Relaxed structures: BeCdSi2As4

In BeCdSi2As4, one Cd atom in 4 was replaced by Al or Au. All runs used one cell of 32 atoms, in which the atoms and the lattice relaxed.

BeCdSi2As4 (I-4), relaxed in PBEsol (our DFT code):
{"group": "I-4", "cell": {"a": 5.571, "c": 10.882}, "sites": [["As", "8g", 0.2259, 0.2592, 0.1146], ["Be", "2a", 0, 0, 0], ["Cd", "2d", 0, 0.5, 0.75], ["Si", "2b", 0, 0, 0.5], ["Si", "2c", 0, 0.5, 0.25]]}

BeCdSi2As4 (I-4), relaxed in SCAN+rVV10 (VASP):
{"group": "I-4", "cell": {"a": 5.572, "c": 10.887}, "sites": [["As", "8g", 0.2263, 0.261, 0.1149], ["Be", "2a", 0, 0, 0], ["Cd", "2d", 0, 0.5, 0.75], ["Si", "2b", 0, 0, 0.5], ["Si", "2c", 0, 0.5, 0.25]]}

BeCdSi2As4 (I-4), relaxed in r2SCAN+D3(BJ)+SOC (our DFT code):
{"group": "I-4", "cell": {"a": 5.567, "c": 10.855}, "sites": [["As", "8g", 0.2261, 0.2615, 0.1147], ["Be", "2a", 0, 0, 0], ["Cd", "2d", 0, 0.5, 0.75], ["Si", "2b", 0, 0, 0.5], ["Si", "2c", 0, 0.5, 0.25]]}

Al substituting for Cd in BeCdSi2As4 (I-4), 1 in 4, relaxed in r2SCAN (our DFT code):
{"group": "I-4", "cell": {"a": 7.905, "c": 21.665}, "sites": [["Al", "2d", 0, 0.5, 0.75], ["As", "8g", 0.0061, 0.2642, 0.0697], ["As", "8g", 0.0069, 0.7588, 0.8139], ["As", "8g", 0.0086, 0.2695, 0.5666], ["As", "8g", 0.0086, 0.7667, 0.3186], ["Be", "8g", 0.2475, 0.2522, 0.6256], ["Cd", "2a", 0, 0, 0], ["Cd", "2b", 0, 0, 0.5], ["Cd", "2c", 0, 0.5, 0.25], ["Si", "4e", 0, 0, 0.2527], ["Si", "4f", 0, 0.5, 0.0025], ["Si", "8g", 0.2453, 0.7504, 0.6254]]}

Al substituting for Cd in BeCdSi2As4 (I-4), 1 in 4, relaxed in PBEsol (our DFT code):
{"group": "I-4", "cell": {"a": 7.869, "c": 21.612}, "sites": [["Al", "2d", 0, 0.5, 0.75], ["As", "8g", 0.0077, 0.263, 0.0697], ["As", "8g", 0.008, 0.7591, 0.8144], ["As", "8g", 0.0101, 0.2684, 0.5667], ["As", "8g", 0.0103, 0.7653, 0.3188], ["Be", "8g", 0.2472, 0.7476, 0.8744], ["Cd", "2a", 0, 0, 0], ["Cd", "2b", 0, 0, 0.5], ["Cd", "2c", 0, 0.5, 0.25], ["Si", "4e", 0, 0, 0.2527], ["Si", "4f", 0, 0.5, 0.0025], ["Si", "8g", 0.2455, 0.7506, 0.6252]]}

Al substituting for Cd in BeCdSi2As4 (I-4), 1 in 4, relaxed in SCAN+rVV10 (VASP):
{"group": "I-4", "cell": {"a": 7.872, "c": 21.54}, "sites": [["Al", "2d", 0, 0.5, 0.75], ["As", "8g", 0.0062, 0.2634, 0.0698], ["As", "8g", 0.0066, 0.7585, 0.814], ["As", "8g", 0.0085, 0.2693, 0.5665], ["As", "8g", 0.0089, 0.7664, 0.3187], ["Be", "8g", 0.247, 0.7473, 0.8744], ["Cd", "2a", 0, 0, 0], ["Cd", "2b", 0, 0, 0.5], ["Cd", "2c", 0, 0.5, 0.25], ["Si", "4e", 0, 0, 0.2525], ["Si", "4f", 0, 0.5, 0.0028], ["Si", "8g", 0.2452, 0.7503, 0.6254]]}

Al substituting for Cd in BeCdSi2As4 (I-4), 1 in 4, relaxed in r2SCAN+D3(BJ)+SOC (our DFT code):
{"group": "I-4", "cell": {"a": 7.864, "c": 21.487}, "sites": [["Al", "2d", 0, 0.5, 0.75], ["As", "8g", 0.0058, 0.2638, 0.07], ["As", "8g", 0.007, 0.7584, 0.8139], ["As", "8g", 0.0087, 0.2697, 0.5666], ["As", "8g", 0.0088, 0.7668, 0.3187], ["Be", "8g", 0.2473, 0.7475, 0.8744], ["Cd", "2a", 0, 0, 0], ["Cd", "2b", 0, 0, 0.5], ["Cd", "2c", 0, 0.5, 0.25], ["Si", "4e", 0, 0, 0.2524], ["Si", "4f", 0, 0.5, 0.0028], ["Si", "8g", 0.2447, 0.7501, 0.6256]]}

Au substituting for Cd in BeCdSi2As4 (I-4), 1 in 4, relaxed in r2SCAN (our DFT code):
{"group": "I-4", "cell": {"a": 7.849, "c": 22.004}, "sites": [["As", "8g", 0.0056, 0.767, 0.3179], ["As", "8g", 0.0061, 0.2666, 0.068], ["As", "8g", 0.007, 0.2679, 0.5675], ["As", "8g", 0.0081, 0.762, 0.8161], ["Au", "2d", 0, 0.5, 0.75], ["Be", "8g", 0.2494, 0.25, 0.6252], ["Cd", "2a", 0, 0, 0], ["Cd", "2b", 0, 0, 0.5], ["Cd", "2c", 0, 0.5, 0.25], ["Si", "4e", 0, 0, 0.2511], ["Si", "4f", 0, 0.5, 0.0004], ["Si", "8g", 0.2481, 0.2513, 0.8746]]}

Au substituting for Cd in BeCdSi2As4 (I-4), 1 in 4, relaxed in PBEsol (our DFT code):
{"group": "I-4", "cell": {"a": 7.81, "c": 21.957}, "sites": [["As", "8g", 0.0071, 0.7658, 0.3181], ["As", "8g", 0.0077, 0.2655, 0.0681], ["As", "8g", 0.0088, 0.2669, 0.5677], ["As", "8g", 0.01, 0.7606, 0.8161], ["Au", "2d", 0, 0.5, 0.75], ["Be", "8g", 0.2496, 0.25, 0.6252], ["Cd", "2a", 0, 0, 0], ["Cd", "2b", 0, 0, 0.5], ["Cd", "2c", 0, 0.5, 0.25], ["Si", "4e", 0, 0, 0.251], ["Si", "4f", 0, 0.5, 0.0004], ["Si", "8g", 0.2477, 0.2513, 0.8746]]}

Au substituting for Cd in BeCdSi2As4 (I-4), 1 in 4, relaxed in SCAN+rVV10 (VASP):
{"group": "I-4", "cell": {"a": 7.802, "c": 21.94}, "sites": [["As", "8g", 0.0062, 0.7667, 0.3179], ["As", "8g", 0.0065, 0.2658, 0.0682], ["As", "8g", 0.0081, 0.2676, 0.5675], ["As", "8g", 0.0089, 0.759, 0.8155], ["Au", "2d", 0, 0.5, 0.75], ["Be", "8g", 0.2495, 0.2503, 0.6254], ["Cd", "2a", 0, 0, 0], ["Cd", "2b", 0, 0, 0.5], ["Cd", "2c", 0, 0.5, 0.25], ["Si", "4e", 0, 0, 0.2509], ["Si", "4f", 0, 0.5, 0.0006], ["Si", "8g", 0.2477, 0.2521, 0.8745]]}

Au substituting for Cd in BeCdSi2As4 (I-4), 1 in 4, relaxed in r2SCAN+D3(BJ)+SOC (our DFT code):
{"group": "I-4", "cell": {"a": 7.804, "c": 21.881}, "sites": [["As", "8g", 0.006, 0.7669, 0.318], ["As", "8g", 0.0064, 0.2664, 0.0682], ["As", "8g", 0.0075, 0.2679, 0.5676], ["As", "8g", 0.0087, 0.7615, 0.816], ["Au", "2d", 0, 0.5, 0.75], ["Be", "8g", 0.2495, 0.2501, 0.6253], ["Cd", "2a", 0, 0, 0], ["Cd", "2b", 0, 0, 0.5], ["Cd", "2c", 0, 0.5, 0.25], ["Si", "4e", 0, 0, 0.2511], ["Si", "4f", 0, 0.5, 0.0005], ["Si", "8g", 0.2479, 0.2515, 0.8746]]}
